Relaxed structures: AuInTe2

The amount of Si in AuInTe2 was varied, by putting it in place of one In atom in cells of 28 and 16 atoms. In each cell the atoms and the lattice relaxed.

Si substituting for In in AuInTe2 (R3m), 14.3% Si, relaxed in PBEsol (GPAW):
{"group": "R3", "cell": {"a": 12.015, "c": 21.66}, "sites": [["Au", "3a", 0, 0, 0.4402], ["Au", "9b", 0.046, 0.8094, 0.1003], ["Au", "9b", 0.1456, 0.4312, 0.4492], ["In", "9b", 0.0405, 0.8082, 0.5866], ["In", "9b", 0.1403, 0.4315, 0.919], ["Si", "3a", 0, 0, 0.9307], ["Te", "3a", 0, 0, 0.308], ["Te", "3a", 0, 0, 0.8094], ["Te", "9b", 0.0456, 0.8077, 0.4594], ["Te", "9b", 0.0497, 0.8063, 0.9698], ["Te", "9b", 0.1401, 0.4322, 0.3112], ["Te", "9b", 0.1428, 0.4298, 0.7917]]}

Si substituting for In in AuInTe2 (R3m), 25% Si, relaxed in PBEsol (GPAW):
{"group": "R3m", "cell": {"a": 9.093, "c": 21.428}, "sites": [["Au", "3a", 0, 0, 0.511], ["Au", "9b", 0.0048, 0.5024, 0.514], ["In", "9b", 0.168, 0.3359, 0.3244], ["Si", "3a", 0, 0, 0.9983], ["Te", "3a", 0, 0, 0.3778], ["Te", "3a", 0, 0, 0.8765], ["Te", "9b", 0.1667, 0.3335, 0.1961], ["Te", "9b", 0.1715, 0.343, 0.711]]}
